Relaxed structures: TiS2

Shear strain was applied to TiS2 between [11-20] and [1-100]. The strain is the decrease of the right angle between them, in hundredths of a radian. Only the atoms relaxed in the strained cells.

TiS2 (P-3m1), +1.12% shear strain between [11-20] and [1-100], relaxed in r2SCAN+D3(BJ) (our DFT code):
{"group": "P-1", "cell": {"a": 3.386, "b": 3.402, "c": 5.701, "alpha": 90.0, "beta": 90.0, "gamma": 119.52}, "sites": [["S", "2i", 0.3334, 0.6656, 0.2465], ["Ti", "1a", 0, 0, 0]]}

TiS2 (P-3m1), +1.12% shear strain between [11-20] and [1-100], relaxed in rVV10 (our DFT code):
{"group": "P-1", "cell": {"a": 3.423, "b": 3.44, "c": 5.717, "alpha": 90.0, "beta": 90.0, "gamma": 119.52}, "sites": [["S", "2i", 0.3334, 0.6656, 0.249], ["Ti", "1a", 0, 0, 0]]}

TiS2 (P-3m1), +1.12% shear strain between [11-20] and [1-100], relaxed in r2SCAN+D3(BJ)-ATM (our DFT code):
{"group": "P-1", "cell": {"a": 3.392, "b": 3.409, "c": 5.746, "alpha": 90.0, "beta": 90.0, "gamma": 119.52}, "sites": [["S", "2i", 0.3334, 0.6656, 0.2444], ["Ti", "1a", 0, 0, 0]]}

TiS2 (P-3m1), +1.12% shear strain between [11-20] and [1-100], relaxed in SCAN+rVV10 (VASP):
{"group": "P-1", "cell": {"a": 3.392, "b": 3.409, "c": 5.722, "alpha": 90.0, "beta": 90.0, "gamma": 119.52}, "sites": [["S", "2i", 0.3334, 0.6657, 0.2454], ["Ti", "1a", 0, 0, 0]]}

TiS2 (P-3m1), +1.12% shear strain between [11-20] and [1-100], relaxed in HSE06+D3(BJ) (our DFT code):
{"group": "P-1", "cell": {"a": 3.338, "b": 3.354, "c": 5.505, "alpha": 90.0, "beta": 90.0, "gamma": 119.52}, "sites": [["S", "2i", 0.3334, 0.6656, 0.2551], ["Ti", "1a", 0, 0, 0]]}

TiS2 (P-3m1), +1.12% shear strain between [11-20] and [1-100], relaxed in vdW-DF-cx (SIESTA):
{"group": "P-1", "cell": {"a": 3.361, "b": 3.377, "c": 5.616, "alpha": 90.0, "beta": 90.0, "gamma": 119.52}, "sites": [["S", "2i", 0.3334, 0.6655, 0.2557], ["Ti", "1a", 0, 0, 0]]}

TiS2 (P-3m1), +2.25% shear strain between [11-20] and [1-100], relaxed in r2SCAN+D3(BJ) (our DFT code):
{"group": "P-1", "cell": {"a": 3.369, "b": 3.402, "c": 5.701, "alpha": 90.0, "beta": 90.0, "gamma": 119.03}, "sites": [["S", "2i", 0.3334, 0.6645, 0.2465], ["Ti", "1a", 0, 0, 0]]}

TiS2 (P-3m1), +2.25% shear strain between [11-20] and [1-100], relaxed in rVV10 (our DFT code):
{"group": "P-1", "cell": {"a": 3.407, "b": 3.44, "c": 5.717, "alpha": 90.0, "beta": 90.0, "gamma": 119.03}, "sites": [["S", "2i", 0.3334, 0.6645, 0.249], ["Ti", "1a", 0, 0, 0]]}

TiS2 (P-3m1), +2.25% shear strain between [11-20] and [1-100], relaxed in r2SCAN+D3(BJ)-ATM (our DFT code):
{"group": "P-1", "cell": {"a": 3.375, "b": 3.409, "c": 5.746, "alpha": 90.0, "beta": 90.0, "gamma": 119.03}, "sites": [["S", "2i", 0.3334, 0.6645, 0.2444], ["Ti", "1a", 0, 0, 0]]}

TiS2 (P-3m1), +2.25% shear strain between [11-20] and [1-100], relaxed in SCAN+rVV10 (VASP):
{"group": "P-1", "cell": {"a": 3.376, "b": 3.409, "c": 5.722, "alpha": 90.0, "beta": 90.0, "gamma": 119.03}, "sites": [["S", "2i", 0.3335, 0.6648, 0.2454], ["Ti", "1a", 0, 0, 0]]}

TiS2 (P-3m1), +2.25% shear strain between [11-20] and [1-100], relaxed in HSE06+D3(BJ) (our DFT code):
{"group": "P-1", "cell": {"a": 3.321, "b": 3.354, "c": 5.505, "alpha": 90.0, "beta": 90.0, "gamma": 119.03}, "sites": [["S", "2i", 0.3334, 0.6646, 0.2551], ["Ti", "1a", 0, 0, 0]]}

TiS2 (P-3m1), +2.25% shear strain between [11-20] and [1-100], relaxed in vdW-DF-cx (SIESTA):
{"group": "P-1", "cell": {"a": 3.344, "b": 3.377, "c": 5.616, "alpha": 90.0, "beta": 90.0, "gamma": 119.03}, "sites": [["S", "2i", 0.3334, 0.6643, 0.2558], ["Ti", "1a", 0, 0, 0]]}

TiS2 (P-3m1), +3.38% shear strain between [11-20] and [1-100], relaxed in r2SCAN+D3(BJ) (our DFT code):
{"group": "P-1", "cell": {"a": 3.352, "b": 3.403, "c": 5.701, "alpha": 90.0, "beta": 90.0, "gamma": 118.54}, "sites": [["S", "2i", 0.3335, 0.6635, 0.2465], ["Ti", "1a", 0, 0, 0]]}

TiS2 (P-3m1), +3.38% shear strain between [11-20] and [1-100], relaxed in rVV10 (our DFT code):
{"group": "P-1", "cell": {"a": 3.39, "b": 3.441, "c": 5.717, "alpha": 90.0, "beta": 90.0, "gamma": 118.54}, "sites": [["S", "2i", 0.3335, 0.6635, 0.2491], ["Ti", "1a", 0, 0, 0]]}

TiS2 (P-3m1), +3.38% shear strain between [11-20] and [1-100], relaxed in LDA (VASP):
{"group": "P-1", "cell": {"a": 3.265, "b": 3.314, "c": 5.446, "alpha": 90.0, "beta": 90.0, "gamma": 118.54}, "sites": [["S", "2i", 0.3335, 0.6626, 0.2617], ["Ti", "1a", 0, 0, 0]]}

TiS2 (P-3m1), +3.38% shear strain between [11-20] and [1-100], relaxed in r2SCAN+D3(BJ)-ATM (our DFT code):
{"group": "P-1", "cell": {"a": 3.359, "b": 3.409, "c": 5.746, "alpha": 90.0, "beta": 90.0, "gamma": 118.54}, "sites": [["S", "2i", 0.3335, 0.6635, 0.2444], ["Ti", "1a", 0, 0, 0]]}

TiS2 (P-3m1), +3.38% shear strain between [11-20] and [1-100], relaxed in SCAN+rVV10 (VASP):
{"group": "P-1", "cell": {"a": 3.359, "b": 3.409, "c": 5.722, "alpha": 90.0, "beta": 90.0, "gamma": 118.54}, "sites": [["S", "2i", 0.3335, 0.6638, 0.2454], ["Ti", "1a", 0, 0, 0]]}

TiS2 (P-3m1), +3.38% shear strain between [11-20] and [1-100], relaxed in HSE06+D3(BJ) (our DFT code):
{"group": "P-1", "cell": {"a": 3.305, "b": 3.354, "c": 5.505, "alpha": 90.0, "beta": 90.0, "gamma": 118.54}, "sites": [["S", "2i", 0.3335, 0.6635, 0.2551], ["Ti", "1a", 0, 0, 0]]}

TiS2 (P-3m1), +3.38% shear strain between [11-20] and [1-100], relaxed in vdW-DF-cx (SIESTA):
{"group": "P-1", "cell": {"a": 3.328, "b": 3.378, "c": 5.616, "alpha": 90.0, "beta": 90.0, "gamma": 118.54}, "sites": [["S", "2i", 0.3335, 0.6631, 0.2558], ["Ti", "1a", 0, 0, 0]]}
